Relaxed structures: Ta2PdSe6

In Ta2PdSe6, one Se atom in 18 (site 2 of 3) was replaced by P, S or Bi. All runs used one cell of 27 atoms, in which the atoms and the lattice relaxed.

Ta2PdSe6 (C2/m), relaxed in HSE06+D3(BJ):
{"group": "C2/m", "cell": {"a": 12.004, "b": 3.337, "c": 10.189, "beta": 114.81}, "sites": [["Pd", "2a", 0, 0, 0], ["Se", "4i", 0.0032, 0, 0.2412], ["Se", "4i", 0.1555, 0.5, 0.5407], ["Se", "4i", 0.2224, 0, 0.123], ["Ta", "4i", 0.1809, 0.5, 0.2898]]}

P substituting for Se (site 2 of 3) in Ta2PdSe6 (C2/m), 1 in 18, relaxed in r2SCAN+D3(BJ):
27
Lattice="-6.2539 -5.0517 -0.1192 6.2539 -5.0517 0.1192 -4.6751 0 9.2886" pbc="T T T"
Pd -6.256 -5.052 -0.086
P -4.256 -5.052 1.115
Se 2.14 -6.746 1.19
Se 2.14 -3.357 1.19
Se -7.294 -5.052 2.127
Se -1.018 -6.728 2.227
Se -1.018 -3.376 2.227
Ta -5.338 -6.706 2.617
Ta -5.338 -3.398 2.617
Ta 0.922 -5.052 2.734
Se -4.119 -8.42 4.226
Se -4.102 -5.052 4.215
Se -4.119 -1.683 4.226
Se -0.515 -5.052 5.048
Se -0.533 -8.423 5.072
Se -0.533 -1.681 5.072
Ta -5.584 -5.052 6.543
Ta 0.674 -6.73 6.664
Ta 0.674 -3.374 6.664
Se -3.649 -6.736 7.047
Se -3.649 -3.367 7.047
Se 2.614 -5.052 7.198
Se -6.809 -6.727 8.102
Se -6.809 -3.376 8.102
Se -0.591 -5.052 8.171
Pd -4.671 -6.725 9.283
Pd -4.671 -3.379 9.283

P substituting for Se (site 2 of 3) in Ta2PdSe6 (C2/m), 1 in 18, relaxed in rVV10:
27
Lattice="-6.3195 -5.1185 -0.1035 6.3195 -5.1185 0.1035 -4.7507 0 9.4611" pbc="T T T"
Pd -6.32 -5.118 -0.068
Se 2.186 -6.837 1.215
P -4.283 -5.118 1.155
Se 2.186 -3.4 1.215
Se -7.394 -5.118 2.186
Se -1.049 -6.818 2.267
Se -1.049 -3.419 2.267
Ta -5.4 -6.792 2.668
Ta -5.4 -3.445 2.668
Ta 0.923 -5.118 2.77
Se -4.162 -8.531 4.313
Se -4.142 -5.118 4.301
Se -4.162 -1.706 4.313
Se -0.547 -5.118 5.132
Se -0.567 -8.534 5.156
Se -0.567 -1.703 5.156
Ta -5.662 -5.118 6.68
Ta 0.662 -6.819 6.785
Ta 0.662 -3.418 6.785
Se -3.693 -6.825 7.178
Se -3.693 -3.412 7.178
Se 2.635 -5.118 7.315
Se -6.929 -6.815 8.251
Se -0.645 -5.118 8.304
Se -6.929 -3.422 8.251
Pd -4.745 -6.813 9.455
Pd -4.745 -3.424 9.455

P substituting for Se (site 2 of 3) in Ta2PdSe6 (C2/m), 1 in 18, relaxed in HSE06+D3(BJ):
27
Lattice="-5.974 -4.9827 -0.1685 5.974 -4.9827 0.1685 -4.389 0 9.1035" pbc="T T T"
Pd -5.977 -4.983 -0.143
P -3.971 -4.983 1.029
Se 2.127 -6.65 1.164
Se 2.127 -3.315 1.164
Se -7.01 -4.983 2.05
Se -1.025 -6.637 2.203
Se -1.025 -3.328 2.203
Ta -5.062 -6.616 2.521
Ta -5.062 -3.349 2.521
Ta 0.907 -4.983 2.689
Se -3.848 -8.306 4.125
Se -3.828 -4.983 4.113
Se -3.848 -1.659 4.125
Se -0.519 -8.308 4.987
Se -0.504 -4.983 4.971
Se -0.519 -1.658 4.987
Ta -5.287 -4.983 6.402
Ta 0.688 -6.64 6.577
Ta 0.688 -3.326 6.577
Se -3.36 -6.645 6.886
Se -3.36 -3.32 6.886
Se 2.622 -4.983 7.082
Se -6.515 -6.629 7.948
Se -6.515 -3.336 7.948
Se -0.572 -4.983 8.068
Pd -4.387 -6.632 9.099
Pd -4.387 -3.334 9.099

S substituting for Se (site 2 of 3) in Ta2PdSe6 (C2/m), 1 in 18, relaxed in r2SCAN+D3(BJ):
27
Lattice="-6.2624 -5.0607 -0.0984 6.2624 -5.0607 0.0984 -4.7132 0 9.3007" pbc="T T T"
Pd -6.255 -5.061 -0.062
Se 2.134 -6.765 1.196
S -4.268 -5.061 1.174
Se 2.134 -3.357 1.196
Se -1.028 -6.747 2.225
Se -7.322 -5.061 2.154
Se -1.028 -3.374 2.225
Ta -5.371 -6.727 2.628
Ta -5.371 -3.394 2.628
Ta 0.898 -5.061 2.732
Se -4.157 -8.43 4.23
Se -4.143 -5.061 4.232
Se -4.157 -1.691 4.23
Se -0.543 -8.435 5.053
Se -0.541 -5.061 5.061
Se -0.543 -1.686 5.053
Ta -5.597 -5.061 6.553
Ta 0.669 -6.751 6.66
Ta 0.669 -3.37 6.66
Se -3.672 -6.746 7.062
Se -3.672 -3.375 7.062
Se 2.589 -5.061 7.191
Se -6.845 -6.742 8.09
Se -6.845 -3.379 8.09
Se -0.559 -5.061 8.205
Pd -4.71 -6.748 9.292
Pd -4.71 -3.373 9.292

S substituting for Se (site 2 of 3) in Ta2PdSe6 (C2/m), 1 in 18, relaxed in rVV10:
27
Lattice="-6.3206 -5.1291 -0.0881 6.3206 -5.1291 0.0881 -4.7748 0 9.4664" pbc="T T T"
Pd -6.313 -5.129 -0.05
Se 2.179 -6.857 1.22
S -4.289 -5.129 1.214
Se 2.179 -3.401 1.22
Se -7.41 -5.129 2.208
Se -1.057 -6.839 2.266
Se -1.057 -3.42 2.266
Ta -5.423 -6.817 2.675
Ta -5.423 -3.441 2.675
Ta 0.904 -5.129 2.769
Se -4.186 -8.545 4.314
Se -4.171 -5.129 4.318
Se -4.186 -1.714 4.314
Se -0.574 -8.549 5.133
Se -0.572 -5.129 5.142
Se -0.574 -1.709 5.133
Ta -5.665 -5.129 6.68
Ta 0.66 -6.843 6.778
Ta 0.66 -3.415 6.778
Se -3.704 -6.837 7.186
Se -3.704 -3.421 7.186
Se 2.614 -5.129 7.307
Se -6.954 -6.833 8.23
Se -6.954 -3.425 8.23
Se -0.605 -5.129 8.338
Pd -4.772 -6.838 9.457
Pd -4.772 -3.42 9.457

S substituting for Se (site 2 of 3) in Ta2PdSe6 (C2/m), 1 in 18, relaxed in HSE06+D3(BJ):
27
Lattice="-5.9962 -4.9913 -0.1407 5.9962 -4.9913 0.1407 -4.447 0 9.1181" pbc="T T T"
Pd -5.983 -4.991 -0.109
S -4.001 -4.991 1.097
Se 2.123 -6.669 1.166
Se 2.123 -3.314 1.166
Se -7.056 -4.991 2.083
Se -1.036 -6.655 2.201
Se -1.036 -3.327 2.201
Ta -5.114 -6.636 2.537
Ta -5.114 -3.346 2.537
Ta 0.884 -4.991 2.686
Se -3.902 -8.315 4.13
Se -3.886 -4.991 4.131
Se -3.902 -1.668 4.13
Se -0.535 -8.32 4.972
Se -0.535 -4.991 4.982
Se -0.535 -1.663 4.972
Ta -5.32 -4.991 6.418
Ta 0.677 -6.66 6.569
Ta 0.677 -3.322 6.569
Se -3.399 -6.654 6.904
Se -3.399 -3.329 6.904
Se 2.593 -4.991 7.069
Se -6.571 -6.647 7.941
Se -6.571 -3.336 7.941
Se -0.548 -4.991 8.098
Pd -4.445 -6.653 9.11
Pd -4.445 -3.329 9.11

Bi substituting for Se (site 2 of 3) in Ta2PdSe6 (C2/m), 1 in 18, relaxed in r2SCAN+D3(BJ):
27
Lattice="-6.3904 -5.0449 0.0383 6.3904 -5.0449 -0.0383 -5.0168 0 9.4965" pbc="T T T"
Pd 0.011 -6.751 0.028
Pd 0.011 -3.339 0.028
Bi -3.953 -5.045 1.02
Se 2.15 -6.755 1.244
Se 2.15 -3.335 1.244
Se -1.076 -6.714 2.242
Se -7.443 -5.045 2.244
Se -1.076 -3.376 2.242
Ta -5.577 -6.735 2.84
Ta 0.846 -5.045 2.754
Ta -5.577 -3.355 2.84
Se -4.388 -8.414 4.447
Se -4.397 -5.045 4.42
Se -4.388 -1.676 4.447
Se -0.644 -5.045 5.043
Se -0.686 -8.409 5.105
Se -0.686 -1.681 5.105
Ta 0.507 -6.707 6.702
Ta 0.507 -3.382 6.702
Ta -5.877 -5.045 6.763
Se 2.446 -5.045 7.223
Se -3.962 -6.736 7.293
Se -3.962 -3.354 7.293
Se -0.855 -5.045 8.143
Se -7.119 -6.735 8.293
Se -7.119 -3.355 8.293
Pd 1.329 -5.045 9.417

Bi substituting for Se (site 2 of 3) in Ta2PdSe6 (C2/m), 1 in 18, relaxed in rVV10:
27
Lattice="-6.4747 -5.093 0.0757 6.4747 -5.093 -0.0757 -5.1373 0 9.6865" pbc="T T T"
Pd 0.015 -6.827 0.033
Pd 0.015 -3.359 0.033
Bi -3.976 -5.093 1.062
Se 2.2 -6.84 1.274
Se 2.2 -3.346 1.274
Se -1.121 -6.778 2.278
Se -7.587 -5.093 2.315
Se -1.121 -3.408 2.278
Ta 0.837 -5.093 2.79
Ta -5.685 -6.791 2.919
Ta -5.685 -3.395 2.919
Se -4.462 -5.093 4.531
Se -4.456 -8.49 4.56
Se -4.456 -1.696 4.56
Se -0.696 -5.093 5.114
Se -0.742 -8.489 5.181
Se -0.742 -1.697 5.181
Ta 0.481 -6.772 6.82
Ta 0.481 -3.414 6.82
Ta -5.982 -5.093 6.923
Se 2.452 -5.093 7.34
Se -4.037 -6.801 7.452
Se -4.037 -3.385 7.452
Se -0.938 -5.093 8.261
Se -7.28 -6.8 8.454
Se -7.28 -3.386 8.454
Pd 1.292 -5.093 9.572

Bi substituting for Se (site 2 of 3) in Ta2PdSe6 (C2/m), 1 in 18, relaxed in HSE06+D3(BJ):
27
Lattice="-6.1253 -4.9574 -0.0136 6.1253 -4.9574 0.0136 -4.7326 0 9.2916" pbc="T T T"
Pd 0.016 -6.644 0.03
Pd 0.016 -3.271 0.03
Bi -3.722 -4.957 0.913
Se 2.153 -6.65 1.21
Se 2.153 -3.265 1.21
Se -1.09 -6.596 2.217
Se -7.208 -4.957 2.18
Se -1.09 -3.319 2.217
Ta -5.334 -6.611 2.739
Ta 0.834 -4.957 2.689
Ta -5.334 -3.304 2.739
Se -4.118 -8.267 4.321
Se -4.125 -4.957 4.305
Se -4.118 -1.648 4.321
Se -0.672 -8.261 5.023
Se -0.616 -4.957 4.954
Se -0.672 -1.654 5.023
Ta 0.546 -6.587 6.603
Ta -5.568 -4.957 6.615
Ta 0.546 -3.327 6.603
Se -3.661 -6.624 7.117
Se 2.481 -4.957 7.106
Se -3.661 -3.29 7.117
Se -0.836 -4.957 8.022
Se -6.821 -6.622 8.116
Se -6.821 -3.292 8.116
Pd 1.324 -4.957 9.267
